Relaxed structures: NaBiHf2O6

One point defect at a time was put into NaBiHf2O6: O vacancy (2-fold site); Na-on-Hf antisite (site 2 of 2); H interstitial. The perfect cell has 40 atoms. Its lattice was held, and the atoms relaxed.

NaBiHf2O6 (R3), relaxed in HSE06:
{"group": "R3", "cell": {"a": 5.704, "c": 14.344}, "sites": [["Bi", "3a", 0, 0, 0.5174], ["Hf", "3a", 0, 0, 0.2295], ["Hf", "3a", 0, 0, 0.7363], ["Na", "3a", 0, 0, 0.0016], ["O", "9b", 0.0891, 0.3405, 0.8067], ["O", "9b", 0.1045, 0.7467, 0.2983]]}

NaBiHf2O6 (R3), relaxed in PBEsol:
{"group": "R3", "cell": {"a": 5.682, "c": 14.267}, "sites": [["Bi", "3a", 0, 0, 0.486], ["Hf", "3a", 0, 0, 0.2646], ["Hf", "3a", 0, 0, 0.769], ["Na", "3a", 0, 0, 0.9992], ["O", "9b", 0.0079, 0.4188, 0.5268], ["O", "9b", 0.0222, 0.5887, 0.0336]]}

NaBiHf2O6 (R3), relaxed in r2SCAN+rVV10:
{"group": "R3", "cell": {"a": 5.682, "c": 14.215}, "sites": [["Bi", "3a", 0, 0, 0.5134], ["Hf", "3a", 0, 0, 0.2313], ["Hf", "3a", 0, 0, 0.7355], ["Na", "3a", 0, 0, 0.0016], ["O", "9b", 0.0863, 0.3416, 0.8066], ["O", "9b", 0.0981, 0.7415, 0.2994]]}

A neutral O vacancy (2-fold site) in NaBiHf2O6 (R3), 40-atom cell, relaxed in HSE06:
39
Lattice="0 -6.5867 -4.7814 -5.7043 3.2934 -4.7814 5.7043 3.2934 -4.7814" pbc="T T T"
Bi 0.006 3.293 -11.725
Hf -0.034 -0.013 -11.06
O 0.389 1.762 -10.079
O 1.331 -1.213 -10.018
O -1.677 -0.52 -10.042
Na -2.84 1.668 -9.518
Hf 2.854 -1.805 -8.635
Hf -2.726 -1.551 -8.577
Hf -0.024 3.274 -8.574
O 1.62 -2.959 -7.609
O -1.093 -2.151 -7.606
O 4.521 -2.034 -7.554
O -3.285 0.097 -7.576
O -1.542 2.461 -7.577
O -0.244 5.041 -7.631
O -3.934 -2.812 -7.453
O 1.526 2.468 -7.549
Bi 0.516 -0.036 -7.086
Bi -2.845 -4.687 -7.026
Bi -2.928 4.665 -6.943
Hf 0.033 -3.289 -6.279
Hf -2.821 1.57 -6.221
Hf 2.905 1.739 -6.199
O 4.146 0.348 -5.375
O 1.355 -4.545 -5.298
O -1.789 -3.781 -5.305
O 0.428 -1.506 -5.3
O -4.628 1.087 -5.294
O 1.197 1.08 -5.19
O -2.483 3.396 -5.197
O 3.341 3.379 -5.223
O -1.745 0.503 -4.973
Na -2.896 -1.585 -4.866
Na -5.528 3.269 -4.838
Na -0.05 3.266 -4.748
Hf -0.122 -0.001 -3.838
O -1.331 -1.36 -2.849
O -0.541 1.688 -2.733
O 1.457 -0.366 -2.558

A neutral O vacancy (2-fold site) in NaBiHf2O6 (R3), 40-atom cell, relaxed in PBEsol:
39
Lattice="0 -6.5616 -4.7555 -5.6825 3.2808 -4.7555 5.6825 3.2808 -4.7555" pbc="T T T"
Bi 0 3.293 -11.712
Hf -0.008 -0.006 -10.995
O -1.679 -0.503 -10.002
O 0.405 1.737 -9.99
O 1.297 -1.236 -9.95
Na -2.832 1.643 -9.486
Hf 2.84 -1.79 -8.601
Hf -2.71 -1.55 -8.526
Hf -0.031 3.263 -8.544
O 1.655 -2.998 -7.559
O -1.008 -2.057 -7.575
O -0.311 5.042 -7.606
O 4.519 -2 -7.521
O -3.27 0.098 -7.521
O -1.554 2.466 -7.532
O 1.533 2.526 -7.493
O -3.898 -2.815 -7.407
Bi 0.43 -0.062 -7.092
Bi -2.823 -4.754 -7.045
Bi -2.848 4.679 -6.933
Hf 0.042 -3.291 -6.226
Hf -2.827 1.581 -6.164
Hf 2.876 1.707 -6.163
O -1.777 -3.775 -5.278
O 0.413 -1.504 -5.255
O 4.111 0.315 -5.347
O 1.345 -4.502 -5.218
O -4.623 1.108 -5.243
O 3.34 3.354 -5.205
O 1.193 1.075 -5.139
O -2.447 3.378 -5.131
Na -2.876 -1.594 -4.86
O -1.771 0.512 -4.893
Na -5.517 3.277 -4.839
Na -0.031 3.245 -4.749
Hf -0.101 -0.007 -3.821
O -1.329 -1.388 -2.849
O -0.558 1.697 -2.724
O 1.428 -0.361 -2.512

A neutral O vacancy (2-fold site) in NaBiHf2O6 (R3), 40-atom cell, relaxed in r2SCAN:
39
Lattice="0 -6.5805 -4.7661 -5.6989 3.2903 -4.7661 5.6989 3.2903 -4.7661" pbc="T T T"
Bi 0.005 3.295 -11.72
Hf -0.024 -0.011 -11.018
O 1.308 -1.235 -9.976
O -1.684 -0.5 -10.015
O 0.405 1.752 -10.034
Na -2.838 1.657 -9.488
Hf 2.848 -1.803 -8.61
Hf -0.026 3.272 -8.554
Hf -2.715 -1.549 -8.546
O 1.634 -2.982 -7.58
O -1.052 -2.108 -7.588
O -1.547 2.46 -7.555
O -0.268 5.047 -7.617
O 4.524 -2.023 -7.535
O -3.277 0.101 -7.549
O 1.532 2.497 -7.519
O -3.918 -2.812 -7.426
Bi 0.486 -0.045 -7.093
Bi -2.84 -4.719 -7.037
Bi -2.903 4.677 -6.94
Hf 0.034 -3.291 -6.244
Hf -2.825 1.577 -6.189
Hf 2.896 1.727 -6.173
O 4.13 0.326 -5.362
O 1.347 -4.536 -5.26
O -1.793 -3.778 -5.289
O 0.427 -1.508 -5.27
O -4.631 1.101 -5.271
O 1.193 1.085 -5.159
O -2.462 3.393 -5.165
O 3.355 3.364 -5.202
Na -2.891 -1.588 -4.859
O -1.762 0.501 -4.935
Na -5.529 3.274 -4.825
Na -0.04 3.258 -4.74
Hf -0.116 -0.004 -3.827
O -1.333 -1.373 -2.848
O -0.554 1.695 -2.729
O 1.443 -0.362 -2.536

A neutral O vacancy (2-fold site) in NaBiHf2O6 (R3), 40-atom cell, relaxed in r2SCAN+rVV10:
39
Lattice="0 -6.5604 -4.7384 -5.6815 3.2802 -4.7384 5.6815 3.2802 -4.7384" pbc="T T T"
Bi 0.004 3.289 -11.678
Hf -0.016 -0.009 -10.953
O -1.691 -0.485 -9.965
O 0.421 1.739 -9.962
O 1.288 -1.257 -9.919
Na -2.829 1.641 -9.445
Hf 2.837 -1.791 -8.563
Hf -2.705 -1.546 -8.495
Hf -0.028 3.261 -8.512
O -0.298 5.041 -7.583
O 1.643 -2.994 -7.529
O -1.014 -2.068 -7.546
O 4.517 -2.004 -7.491
O -3.265 0.103 -7.5
O -1.554 2.459 -7.515
O 1.535 2.521 -7.463
O -3.897 -2.813 -7.378
Bi 0.455 -0.054 -7.069
Bi -2.831 -4.737 -7.022
Bi -2.871 4.674 -6.916
Hf 0.036 -3.287 -6.196
Hf -2.823 1.58 -6.144
Hf 2.883 1.714 -6.131
O -1.797 -3.76 -5.258
O 4.112 0.302 -5.34
O 1.338 -4.522 -5.207
O 0.433 -1.501 -5.232
O -4.628 1.108 -5.234
O 3.366 3.352 -5.174
O 1.19 1.088 -5.114
O -2.434 3.385 -5.123
O -1.775 0.498 -4.882
Na -2.879 -1.588 -4.84
Na -5.52 3.27 -4.81
Na -0.03 3.243 -4.721
Hf -0.109 -0.005 -3.804
O -1.331 -1.386 -2.839
O -0.563 1.698 -2.711
O 1.427 -0.358 -2.499

A neutral Na-on-Hf antisite (site 2 of 2) in NaBiHf2O6 (R3), 40-atom cell, spin-polarized, relaxed in HSE06:
40
Lattice="0 -6.5867 -4.7814 -5.7043 3.2934 -4.7814 5.7043 3.2934 -4.7814" pbc="T T T"
Na -0.012 0.03 -14.084
Bi -0.051 3.054 -11.758
Bi 2.75 -1.63 -11.664
Bi -2.86 -1.627 -11.523
Na -0.024 -0.042 -10.95
O 1.401 -1.497 -10.049
O -1.988 -0.501 -10.031
O 0.515 1.963 -10.022
Na -2.79 1.632 -9.572
Na 2.788 1.627 -9.553
Hf -0.041 3.349 -8.651
Hf 2.841 -1.695 -8.582
Hf -2.745 -1.646 -8.487
O -1.101 4.909 -7.755
O -3.852 -3.089 -7.599
O -1.018 -2.101 -7.596
O 4.561 -1.929 -7.625
O 2.296 0.03 -7.607
O -1.165 2.03 -7.551
O 1.798 -3.236 -7.533
O -3.251 0.03 -7.473
O 1.651 3.049 -7.48
Bi 0.032 0.128 -6.987
Hf 2.917 1.68 -6.292
Hf -0.05 -3.302 -6.202
Hf -2.875 1.64 -6.197
O 4.155 0.329 -5.42
O 1.235 -4.654 -5.259
O -1.764 -3.775 -5.258
O 1.104 1.156 -5.345
O 3.404 3.372 -5.286
O -2.333 3.454 -5.306
O 0.453 -1.554 -5.243
O -1.533 0.473 -5.235
O -4.534 1.343 -5.116
Na 0.006 3.262 -4.842
Hf -0.045 0.023 -3.813
O -1.286 -1.215 -2.875
O -0.636 1.687 -2.772
O 1.813 -0.059 -2.75

A neutral Na-on-Hf antisite (site 2 of 2) in NaBiHf2O6 (R3), 40-atom cell, spin-polarized, relaxed in PBEsol:
40
Lattice="0 -6.5616 -4.7555 -5.6825 3.2808 -4.7555 5.6825 3.2808 -4.7555" pbc="T T T"
Na -0.014 0.027 -14.026
Bi -0.046 3.068 -11.73
Bi 2.739 -1.631 -11.638
Bi -2.83 -1.611 -11.486
Na -0.017 -0.032 -10.908
O 1.376 -1.493 -10
O -1.97 -0.468 -9.968
O 0.532 1.941 -9.98
Na -2.796 1.646 -9.514
Na 2.788 1.627 -9.499
Hf -0.027 3.316 -8.613
Hf 2.814 -1.687 -8.544
Hf -2.753 -1.623 -8.444
O -1.034 4.903 -7.723
O -3.855 -3.058 -7.576
O 4.544 -1.932 -7.608
O 2.28 0.03 -7.565
O 1.755 -3.196 -7.505
O -1.017 -2.067 -7.548
O -1.175 2.024 -7.506
O -3.268 0.055 -7.441
O 1.652 2.988 -7.448
Bi 0.027 0.11 -6.97
Hf -0.05 -3.29 -6.161
Hf -2.863 1.64 -6.15
Hf 2.899 1.663 -6.234
O 4.128 0.312 -5.37
O 1.108 1.148 -5.284
O -2.316 3.44 -5.254
O 1.223 -4.622 -5.202
O -1.762 -3.753 -5.225
O 0.455 -1.552 -5.201
O -1.545 0.461 -5.183
O 3.394 3.346 -5.238
O -4.517 1.342 -5.07
Na 0.009 3.24 -4.816
Hf -0.033 0.015 -3.788
O -1.263 -1.238 -2.842
O -0.609 1.687 -2.759
O 1.804 -0.101 -2.735

A neutral Na-on-Hf antisite (site 2 of 2) in NaBiHf2O6 (R3), 40-atom cell, spin-polarized, relaxed in r2SCAN:
40
Lattice="0 -6.5805 -4.7661 -5.6989 3.2903 -4.7661 5.6989 3.2903 -4.7661" pbc="T T T"
Na -0.016 0.026 -14.036
Bi -0.053 3.046 -11.751
Bi 2.737 -1.628 -11.659
Bi -2.842 -1.617 -11.503
Na -0.023 -0.039 -10.923
O 1.382 -1.503 -10.025
O -1.984 -0.475 -9.992
O 0.532 1.953 -10.001
Na -2.799 1.648 -9.522
Na 2.798 1.632 -9.516
Hf 2.826 -1.693 -8.562
Hf -0.032 3.336 -8.63
Hf -2.754 -1.632 -8.459
O -1.052 4.919 -7.733
O -3.874 -3.061 -7.579
O -1.025 -2.09 -7.566
O 4.547 -1.95 -7.607
O 2.295 0.032 -7.588
O 1.77 -3.216 -7.522
O -3.262 0.048 -7.453
O -1.17 2.034 -7.527
O 1.653 3.013 -7.463
Bi 0.032 0.124 -6.99
Hf 2.915 1.674 -6.257
Hf -0.05 -3.3 -6.175
Hf -2.872 1.643 -6.166
O 4.147 0.316 -5.394
O 1.106 1.155 -5.317
O 3.406 3.361 -5.258
O -2.32 3.452 -5.275
O 1.226 -4.647 -5.224
O -1.767 -3.765 -5.238
O 0.464 -1.558 -5.219
O -1.541 0.461 -5.21
O -4.522 1.356 -5.074
Na 0.006 3.247 -4.809
Hf -0.037 0.015 -3.801
O -1.278 -1.225 -2.861
O -0.614 1.689 -2.769
O 1.815 -0.088 -2.748

A neutral Na-on-Hf antisite (site 2 of 2) in NaBiHf2O6 (R3), 40-atom cell, spin-polarized, relaxed in r2SCAN+rVV10:
40
Lattice="0 -6.5604 -4.7384 -5.6815 3.2802 -4.7384 5.6815 3.2802 -4.7384" pbc="T T T"
Na -0.02 0.028 -13.956
Bi -0.054 3.034 -11.701
Bi 2.727 -1.622 -11.603
Bi -2.826 -1.608 -11.443
Na -0.022 -0.039 -10.856
O 1.365 -1.51 -9.972
O -1.978 -0.459 -9.934
O 0.544 1.944 -9.949
Na -2.792 1.649 -9.462
Na 2.795 1.63 -9.462
Hf -0.026 3.327 -8.585
Hf 2.812 -1.691 -8.515
Hf -2.751 -1.623 -8.408
O -1.037 4.915 -7.692
O 4.527 -1.957 -7.557
O 1.753 -3.215 -7.486
O -3.872 -3.045 -7.526
O -1.019 -2.08 -7.519
O 2.284 0.034 -7.544
O -1.168 2.034 -7.476
O -3.258 0.061 -7.415
O 1.66 2.993 -7.428
Bi 0.03 0.123 -6.968
Hf 2.905 1.665 -6.214
Hf -0.05 -3.292 -6.132
Hf -2.862 1.642 -6.125
O 4.131 0.3 -5.36
O 1.096 1.157 -5.282
O 1.222 -4.638 -5.183
O -1.771 -3.746 -5.203
O 0.479 -1.553 -5.187
O -1.544 0.446 -5.175
O -2.303 3.446 -5.236
O 3.405 3.355 -5.229
O -4.516 1.366 -5.039
Na 0.004 3.232 -4.779
Hf -0.033 0.01 -3.78
O -1.264 -1.239 -2.841
O 1.818 -0.084 -2.733
O -0.62 1.682 -2.749

A neutral H interstitial in NaBiHf2O6 (R3), 40-atom cell, spin-polarized, relaxed in HSE06:
41
Lattice="0 -6.5867 -4.7814 -5.7043 3.2934 -4.7814 5.7043 3.2934 -4.7814" pbc="T T T"
Bi -2.818 -1.754 -11.716
Hf 0.005 0.032 -11.104
O 1.351 -1.212 -10.166
O -1.727 -0.557 -10.08
O 0.42 1.77 -10.084
Na -2.882 1.591 -9.543
Hf 2.874 -1.552 -8.714
Hf -2.916 -1.655 -8.594
Hf -0.036 3.286 -8.647
H 1.334 -3.703 -8.486
O 1.466 -2.979 -7.835
O -4.194 -2.881 -7.703
O -1.198 -2.098 -7.551
O 1.655 2.835 -7.556
O 4.411 -2.073 -7.537
O -3.201 0.009 -7.495
Bi -0.107 -0.038 -7.501
O 2.219 -0.014 -7.49
O -1.235 2.054 -7.542
O -0.515 4.885 -7.513
Bi 2.924 4.774 -7.162
Bi 5.625 0.102 -7.008
Hf -0.076 -3.253 -6.193
Hf -2.865 1.59 -6.218
Hf 2.759 1.617 -6.21
O 3.293 3.466 -5.374
O 1.353 -4.436 -5.298
O 4.116 0.344 -5.317
O -4.682 1.149 -5.312
O -2.438 3.431 -5.315
Na -0.112 3.451 -5.295
O 0.449 -1.578 -5.178
O -1.717 -3.667 -5.137
O 1.238 1.422 -4.884
Na -2.865 -1.563 -4.756
O -1.802 0.6 -4.812
Hf 0.007 0.027 -3.897
O -1.242 -1.297 -2.728
O 1.636 -0.457 -2.693
O -0.523 1.558 -2.515
Na 0.014 0.068 -0.289

A neutral H interstitial in NaBiHf2O6 (R3), 40-atom cell, spin-polarized, relaxed in PBEsol:
41
Lattice="0 -6.5616 -4.7555 -5.6825 3.2808 -4.7555 5.6825 3.2808 -4.7555" pbc="T T T"
Bi -2.813 -1.753 -11.699
Hf -0.011 0.017 -11.017
O 1.445 -1.184 -10.169
O 0.436 1.709 -9.979
O -1.64 -0.601 -9.903
Na -2.834 1.568 -9.554
Hf 2.872 -1.565 -8.654
Hf -0.064 3.238 -8.604
H 1.325 -3.76 -8.513
Hf -2.925 -1.643 -8.546
O 1.415 -2.981 -7.853
O -4.241 -2.904 -7.718
O -1.283 1.998 -7.55
O -3.382 0.037 -7.509
O 1.656 2.828 -7.516
O 4.324 -2.158 -7.41
O -1.333 -2.081 -7.37
O 2.294 0.021 -7.434
O -0.497 4.81 -7.411
Bi -0.002 -0.104 -7.331
Bi 2.813 4.791 -7.2
Bi 5.593 0.074 -7.013
Hf -0.083 -3.251 -6.177
Hf -2.874 1.58 -6.215
Hf 2.782 1.656 -6.151
O 1.364 -4.386 -5.298
O 0.497 -1.442 -5.319
O -4.678 1.133 -5.284
O -2.463 3.388 -5.265
O 3.331 3.479 -5.346
O 4.076 0.36 -5.24
Na -0.136 3.486 -5.242
O -1.559 -3.632 -4.915
O -1.778 0.555 -4.871
O 1.275 1.515 -4.782
Na -2.84 -1.595 -4.731
Hf -0.002 0.077 -3.885
O -1.183 -1.261 -2.729
O 1.629 -0.4 -2.693
O -0.547 1.605 -2.551
Na 0.036 0.057 -0.314

A neutral H interstitial in NaBiHf2O6 (R3), 40-atom cell, spin-polarized, relaxed in r2SCAN:
41
Lattice="0 -6.5805 -4.7661 -5.6989 3.2903 -4.7661 5.6989 3.2903 -4.7661" pbc="T T T"
Bi -2.819 -1.748 -11.705
Hf 0.008 0.025 -11.05
O 1.358 -1.225 -10.137
O 0.443 1.765 -10.053
O -1.722 -0.545 -10.027
Na -2.872 1.588 -9.525
Hf 2.878 -1.556 -8.688
Hf -2.916 -1.659 -8.567
Hf -0.041 3.283 -8.631
H 1.312 -3.689 -8.462
O 1.456 -2.967 -7.805
O -4.191 -2.899 -7.686
O -1.21 -2.096 -7.513
O 4.413 -2.083 -7.506
O -3.238 0.01 -7.474
Bi -0.093 -0.038 -7.477
O 2.229 -0.015 -7.458
O -1.242 2.042 -7.529
O 1.654 2.826 -7.537
O -0.513 4.871 -7.478
Bi 2.906 4.768 -7.18
Bi 5.626 0.088 -7.024
Hf -0.079 -3.25 -6.165
Hf -2.869 1.591 -6.2
Hf 2.769 1.619 -6.181
O 1.342 -4.436 -5.273
O 4.101 0.334 -5.288
O -4.682 1.164 -5.291
O -2.43 3.424 -5.296
Na -0.109 3.441 -5.301
O 3.305 3.458 -5.344
O 0.468 -1.571 -5.157
O -1.698 -3.637 -5.077
O 1.229 1.439 -4.867
O -1.814 0.598 -4.789
Na -2.863 -1.567 -4.732
Hf 0.007 0.033 -3.89
O -1.236 -1.29 -2.725
O 1.64 -0.44 -2.69
O -0.521 1.564 -2.508
Na 0.015 0.069 -0.285

A neutral H interstitial in NaBiHf2O6 (R3), 40-atom cell, spin-polarized, relaxed in r2SCAN+rVV10:
41
Lattice="0 -6.5604 -4.7384 -5.6815 3.2802 -4.7384 5.6815 3.2802 -4.7384" pbc="T T T"
Bi -2.813 -1.742 -11.654
Hf 0.008 0.022 -10.975
O 1.353 -1.239 -10.079
O -1.722 -0.531 -9.958
O 0.463 1.763 -9.997
Na -2.859 1.583 -9.477
Hf 2.868 -1.555 -8.635
Hf -0.042 3.274 -8.589
Hf -2.906 -1.658 -8.519
H 1.299 -3.68 -8.422
O 1.447 -2.961 -7.759
O -4.177 -2.908 -7.642
O -1.206 -2.089 -7.466
O 4.406 -2.072 -7.454
O -1.24 2.032 -7.486
O 1.648 2.819 -7.49
O -3.243 0.008 -7.426
Bi -0.09 -0.036 -7.435
O 2.217 -0.014 -7.409
O -0.517 4.858 -7.432
Bi 2.891 4.758 -7.156
Bi 5.613 0.079 -7.009
Hf -2.865 1.59 -6.162
Hf -0.078 -3.241 -6.127
Hf 2.768 1.618 -6.141
O 4.081 0.317 -5.256
O -4.678 1.176 -5.26
O -2.411 3.415 -5.264
Na -0.106 3.424 -5.288
O 3.31 3.447 -5.304
O 1.332 -4.433 -5.237
O 0.482 -1.565 -5.125
O -1.695 -3.611 -5.033
O 1.223 1.454 -4.827
Na -2.855 -1.562 -4.712
O -1.821 0.593 -4.749
Hf 0.006 0.037 -3.87
O -1.23 -1.287 -2.709
O 1.642 -0.43 -2.677
O -0.519 1.558 -2.489
Na 0.015 0.071 -0.281
